Relaxed structures: IrO2

The amount of C in IrO2 was varied, by putting it in place of one O atom in cells of 48, 24 and 12 atoms. In each cell the atoms and the lattice relaxed.

IrO2 (P42/mnm), relaxed in LAK (VASP):
{"group": "P4_2/mnm", "cell": {"a": 4.548, "c": 3.206}, "sites": [["Ir", "2a", 0, 0, 0], ["O", "4f", 0.1913, 0.8087, 0.5]]}

C substituting for O in IrO2 (P42/mnm), 3.12% C, relaxed in r2SCAN (our DFT code):
{"group": "Fmm2", "cell": {"a": 12.647, "b": 12.691, "c": 12.746}, "sites": [["C", "4a", 0, 0, 0.155], ["Ir", "4a", 0, 0, 0.0076], ["Ir", "4a", 0, 0, 0.4992], ["Ir", "8b", 0.25, 0.25, 0.2502], ["Ir", "8c", 0, 0.249, 0.7502], ["Ir", "8d", 0.122, 0, 0.2469], ["Ir", "8d", 0.1246, 0, 0.7493], ["Ir", "8d", 0.2484, 0, 0.9999], ["Ir", "16e", 0.1251, 0.2499, 0.5001], ["O", "4a", 0, 0, 0.3454], ["O", "4a", 0, 0, 0.652], ["O", "4a", 0, 0, 0.8416], ["O", "8b", 0.25, 0.25, 0.0958], ["O", "8b", 0.25, 0.25, 0.4042], ["O", "8c", 0, 0.2499, 0.9044], ["O", "8c", 0, 0.2499, 0.0961], ["O", "8d", 0.2447, 0, 0.8481], ["O", "8d", 0.2485, 0, 0.1542], ["O", "16e", 0.1245, 0.155, 0.2503], ["O", "16e", 0.1248, 0.096, 0.0011], ["O", "16e", 0.1251, 0.1538, 0.7496], ["O", "16e", 0.1258, 0.0955, 0.4991]]}

C substituting for O in IrO2 (P42/mnm), 3.12% C, relaxed in PBEsol (our DFT code):
{"group": "Fmm2", "cell": {"a": 12.617, "b": 12.644, "c": 12.701}, "sites": [["C", "4a", 0, 0, 0.1552], ["Ir", "4a", 0, 0, 0.0072], ["Ir", "4a", 0, 0, 0.4991], ["Ir", "8b", 0.25, 0.25, 0.2502], ["Ir", "8c", 0, 0.2491, 0.7502], ["Ir", "8d", 0.1222, 0, 0.2471], ["Ir", "8d", 0.1246, 0, 0.7492], ["Ir", "8d", 0.2484, 0, 0], ["Ir", "16e", 0.125, 0.2499, 0.5001], ["O", "4a", 0, 0, 0.3452], ["O", "4a", 0, 0, 0.6521], ["O", "4a", 0, 0, 0.8416], ["O", "8b", 0.25, 0.25, 0.0958], ["O", "8b", 0.25, 0.25, 0.4043], ["O", "8c", 0, 0.2498, 0.096], ["O", "8c", 0, 0.2499, 0.9045], ["O", "8d", 0.2449, 0, 0.8479], ["O", "8d", 0.2486, 0, 0.1544], ["O", "16e", 0.1245, 0.1551, 0.2504], ["O", "16e", 0.1247, 0.0959, 0.0011], ["O", "16e", 0.1251, 0.154, 0.7495], ["O", "16e", 0.1258, 0.0954, 0.4991]]}

C substituting for O in IrO2 (P42/mnm), 3.12% C, relaxed in HSE06 (our DFT code):
{"group": "Fmm2", "cell": {"a": 12.544, "b": 12.629, "c": 12.71}, "sites": [["C", "4a", 0, 0, 0.1548], ["Ir", "4a", 0, 0, 0.0075], ["Ir", "4a", 0, 0, 0.499], ["Ir", "8b", 0.25, 0.25, 0.2503], ["Ir", "8c", 0, 0.2489, 0.7501], ["Ir", "8d", 0.1223, 0, 0.2471], ["Ir", "8d", 0.1247, 0, 0.7492], ["Ir", "8d", 0.2483, 0, 0], ["Ir", "16e", 0.125, 0.2499, 0.4999], ["O", "4a", 0, 0, 0.345], ["O", "4a", 0, 0, 0.6518], ["O", "4a", 0, 0, 0.8417], ["O", "8b", 0.25, 0.25, 0.0958], ["O", "8b", 0.25, 0.25, 0.404], ["O", "8c", 0, 0.2498, 0.9041], ["O", "8c", 0, 0.2499, 0.0962], ["O", "8d", 0.2444, 0, 0.8485], ["O", "8d", 0.2482, 0, 0.1541], ["O", "16e", 0.1245, 0.1548, 0.2502], ["O", "16e", 0.1247, 0.0962, 0.0014], ["O", "16e", 0.1251, 0.1533, 0.7497], ["O", "16e", 0.126, 0.0958, 0.4991]]}

C substituting for O in IrO2 (P42/mnm), 6.25% C, relaxed in r2SCAN (our DFT code):
{"group": "Imm2", "cell": {"a": 6.343, "b": 12.65, "c": 6.402}, "sites": [["C", "2a", 0, 0, 0.6932], ["Ir", "2a", 0, 0, 0.9863], ["Ir", "2b", 0, 0.5, 0.9993], ["Ir", "4d", 0, 0.1214, 0.5086], ["Ir", "4d", 0, 0.2513, 0.9996], ["Ir", "4d", 0, 0.3748, 0.4995], ["O", "2a", 0, 0, 0.3179], ["O", "2b", 0, 0.5, 0.3078], ["O", "2b", 0, 0.5, 0.6927], ["O", "4d", 0, 0.2486, 0.6917], ["O", "4d", 0, 0.2551, 0.3031], ["O", "8e", 0.1912, 0.3757, 0.9986], ["O", "8e", 0.1914, 0.1259, 0.0009]]}

C substituting for O in IrO2 (P42/mnm), 6.25% C, relaxed in PBEsol (our DFT code):
{"group": "Imm2", "cell": {"a": 6.319, "b": 12.622, "c": 6.379}, "sites": [["C", "2a", 0, 0, 0.3075], ["Ir", "2a", 0, 0, 0.0129], ["Ir", "2b", 0, 0.5, 0.0004], ["Ir", "4d", 0, 0.1217, 0.4919], ["Ir", "4d", 0, 0.2514, 0.0005], ["Ir", "4d", 0, 0.3749, 0.5004], ["O", "2a", 0, 0, 0.6822], ["O", "2b", 0, 0.5, 0.3073], ["O", "2b", 0, 0.5, 0.6918], ["O", "4d", 0, 0.2488, 0.3086], ["O", "4d", 0, 0.2549, 0.6966], ["O", "8e", 0.1909, 0.3757, 0.0014], ["O", "8e", 0.1911, 0.1259, 0.9991]]}

C substituting for O in IrO2 (P42/mnm), 6.25% C, relaxed in HSE06 (our DFT code):
{"group": "Imm2", "cell": {"a": 6.302, "b": 12.551, "c": 6.395}, "sites": [["C", "2a", 0, 0, 0.3066], ["Ir", "2a", 0, 0, 0.0143], ["Ir", "2b", 0, 0.5, 0.0002], ["Ir", "4d", 0, 0.122, 0.4915], ["Ir", "4d", 0, 0.2511, 0.0008], ["Ir", "4d", 0, 0.3749, 0.5], ["O", "2a", 0, 0, 0.6802], ["O", "2b", 0, 0.5, 0.3077], ["O", "2b", 0, 0.5, 0.6921], ["O", "4d", 0, 0.2479, 0.3083], ["O", "4d", 0, 0.2557, 0.6965], ["O", "8e", 0.1922, 0.3757, 0.0014], ["O", "8e", 0.1924, 0.1257, 0.9998]]}

C substituting for O in IrO2 (P42/mnm), 12.5% C, relaxed in r2SCAN (our DFT code):
12
Lattice="4.5319 0.0478 3.154 0.0478 4.5319 3.154 -4.5319 -0.0478 3.154" pbc="T T T"
O -0.857 0.859 1.586
Ir -4.455 0.029 3.154
C -3.127 1.357 3.154
O 1.404 1.404 3.154
O -1.411 3.074 3.154
O -0.857 0.859 4.722
Ir -2.281 2.203 4.693
O 0.907 3.675 4.74
Ir 2.251 2.251 4.769
O -1.304 3.18 6.308
Ir 0.047 4.531 6.308
O 0.907 3.675 7.876

C substituting for O in IrO2 (P42/mnm), 12.5% C, relaxed in PBEsol (our DFT code):
12
Lattice="4.5152 0.0479 3.1471 0.0479 4.5152 3.1471 -4.5152 -0.0479 3.1471" pbc="T T T"
O -0.853 0.853 1.581
Ir -4.444 0.024 3.147
Ir 0.001 0.001 3.147
C -3.113 1.355 3.147
O 1.4 1.4 3.147
O -1.404 3.063 3.147
O -0.853 0.853 4.713
Ir -2.27 2.197 4.686
O 0.901 3.662 4.728
Ir 2.245 2.245 4.755
O -1.302 3.165 6.294
O 0.901 3.662 7.86

C substituting for O in IrO2 (P42/mnm), 12.5% C, relaxed in LAK (VASP):
12
Lattice="4.5941 0.0493 3.1972 0.0493 4.5941 3.1972 -4.5941 -0.0493 3.1972" pbc="T T T"
O -0.868 0.872 1.609
Ir -4.507 0.038 3.197
C -3.168 1.377 3.197
O 1.423 1.423 3.197
O -1.436 3.109 3.197
O -0.868 0.872 4.785
Ir -2.316 2.229 4.75
Ir 2.278 2.278 4.842
O 0.921 3.726 4.807
O -1.319 3.226 6.394
Ir 0.045 4.59 6.394
O 0.921 3.726 7.982

C substituting for O in IrO2 (P42/mnm), 12.5% C, relaxed in HSE06 (our DFT code):
12
Lattice="4.5136 0.0615 3.1327 0.0615 4.5136 3.1327 -4.5136 -0.0615 3.1327" pbc="T T T"
O -0.853 0.859 1.575
Ir -4.438 0.015 3.133
C -3.114 1.338 3.133
O 1.408 1.408 3.133
O -1.404 3.048 3.133
O -0.853 0.859 4.69
Ir -2.264 2.188 4.666
Ir 2.25 2.25 4.732
O 0.92 3.661 4.708
O -1.291 3.162 6.265
Ir 0.06 4.513 6.265
O 0.92 3.661 7.823
